Relaxed structures: Ni2GeSi

In Ni2GeSi, every Ni atom was replaced by Co, Ru, Pd or Pt. Each began in the structure of Ni2GeSi, and the atoms and the lattice relaxed within its symmetry.

Pd2GeSi (Pmc21), relaxed in PBEsol (VASP):
{"group": "Pmc2_1", "cell": {"a": 3.493, "b": 6.162, "c": 5.646}, "sites": [["Ge", "2b", 0.5, 0.1732, 0.8214], ["Pd", "2a", 0, 0.0648, 0.5023], ["Pd", "2b", 0.5, 0.4423, 0.4929], ["Si", "2a", 0, 0.3277, 0.1834]]}

Ru2GeSi (Pmc21), held on the lattice of Ni2GeSi, relaxed in PBEsol (VASP):
{"group": "Pmc2_1", "cell": {"a": 3.424, "b": 5.626, "c": 5.178}, "sites": [["Ge", "2b", 0.5, 0.1629, 0.8404], ["Ru", "2a", 0, 0.0714, 0.5234], ["Ru", "2b", 0.5, 0.4319, 0.473], ["Si", "2a", 0, 0.3386, 0.1632]]}
